Hexagonal AlWCo6 from first principles

This crystal was modelled from TaWCo6 (P-6m2; itself made from TaMoCo6 by substitution) by replacing Ta by Al.

PBE: plane-wave DFT (GPAW), gave the structure
PET-OMat-S: machine-learned potential, relaxed for itself
r2SCAN: meta-GGA DFT (VASP), at the PBE geometry
PBEsol: plane-wave DFT (VASP), relaxed for itself

Computing times, on virtual CPUs of a shared server
Method | k-points | One run
PBE (GPAW) | 8×8×8 | 2.1 min on 8 CPUs
PBEsol (VASP) | 8×8×8 | not given
r2SCAN (VASP) | 8×8×8 | not given
PET-OMat-S | n/a | under 1 s on 1 CPU
One run is the wall time to compute the 8-atom cell from scratch, at fixed geometry with those k-points, plus any analysis of its bands, orbitals and charges, which differs between methods.

The density of states is a broadened average over interpolated bands, and can be 20% or more from the value at the Fermi level itself. In a related crystal, the spin moment per atom still moved on a denser k-mesh. The spins were started parallel, and another order may lie lower.

{"space_group": "P-6m2 (No. 187)", "abc_angstrom": [5.095, 5.095, 4.112], "angles": [90, 90, 120], "sites": [["Co", "3j", 0.1672, 0.3345, 0], ["Co", "3k", 0.0105, 0.5053, 0.5], ["Al", "1b", 0, 0, 0.5], ["W", "1e", 0.6667, 0.3333, 0]]}

Property | PBE | PET-OMat-S | r2SCAN | PBEsol
Formation energy (eV/atom) | −0.100 | −0.116 | n/a | −0.128
Spin moment per atom (μB) | 0.61 | n/a | 0.72 | 0.59
Volume per atom (Å³) | 11.55 | 11.43 | n/a | 11.06
Bulk modulus (GPa) | n/a | 193 | n/a | n/a
Density of states at E_F (states/eV per atom) | 1.12 | n/a | 0.69 | 1.22

It has no band gap in PBE, and the states at the Fermi level are mainly Co d.

At 0 K, PET-OMat-S finds no imaginary vibration in a supercell of 64 atoms.